Relaxed structures: InGa2P3

In InGa2P3, one Ga atom in 8 (site 1 of 2) was replaced by Mg, Ge or Pb. All runs used one cell of 24 atoms, in which the atoms and the lattice relaxed.

Mg substituting for Ga (site 1 of 2) in InGa2P3 (P3m1), 1 in 8, relaxed in PBEsol (VASP):
{"group": "P3m1", "cell": {"a": 7.909, "c": 9.786}, "sites": [["Ga", "1c", "2/3", "1/3", 0.6786], ["Ga", "3d", 0.0042, 0.5021, 0.9892], ["Ga", "3d", 0.1692, 0.3384, 0.6736], ["In", "1b", "1/3", "2/3", 0.3298], ["In", "3d", 0.3344, 0.1672, 0.3415], ["Mg", "1a", 0, 0, 0.9935], ["P", "1a", 0, 0, 0.2459], ["P", "1b", "1/3", "2/3", 0.5877], ["P", "1c", "2/3", "1/3", 0.9189], ["P", "3d", 0.1716, 0.3432, 0.9124], ["P", "3d", 0.3353, 0.1676, 0.6002], ["P", "3d", 0.5015, 0.0029, 0.2315]]}

Ge substituting for Ga (site 1 of 2) in InGa2P3 (P3m1), 1 in 8, relaxed in PBEsol (VASP):
{"group": "P3m1", "cell": {"a": 7.946, "c": 9.669}, "sites": [["Ga", "1c", "2/3", "1/3", 0.672], ["Ga", "3d", 0.1666, 0.3332, 0.6726], ["Ga", "3d", 0.5008, 0.0017, 0.9938], ["Ge", "1a", 0, 0, 0.988], ["In", "1b", "1/3", "2/3", 0.3368], ["In", "3d", 0.334, 0.167, 0.3345], ["P", "1a", 0, 0, 0.2323], ["P", "1b", "1/3", "2/3", 0.5994], ["P", "1c", "2/3", "1/3", 0.9163], ["P", "3d", 0.001, 0.5005, 0.2358], ["P", "3d", 0.1695, 0.3389, 0.9173], ["P", "3d", 0.3324, 0.1662, 0.5976]]}

Pb substituting for Ga (site 1 of 2) in InGa2P3 (P3m1), 1 in 8, relaxed in PBEsol (VASP):
{"group": "P3m1", "cell": {"a": 8.012, "c": 9.784}, "sites": [["Ga", "1c", "2/3", "1/3", 0.6769], ["Ga", "3d", 0.1693, 0.3386, 0.6673], ["Ga", "3d", 0.5012, 0.0023, 0.9939], ["In", "1b", "1/3", "2/3", 0.3274], ["In", "3d", 0.3402, 0.1701, 0.3408], ["P", "1a", 0, 0, 0.2607], ["P", "1b", "1/3", "2/3", 0.5863], ["P", "1c", "2/3", "1/3", 0.9181], ["P", "3d", 0.1819, 0.3637, 0.9085], ["P", "3d", 0.3357, 0.1678, 0.6015], ["P", "3d", 0.5009, 0.0017, 0.2345], ["Pb", "1a", 0, 0, 0.9912]]}
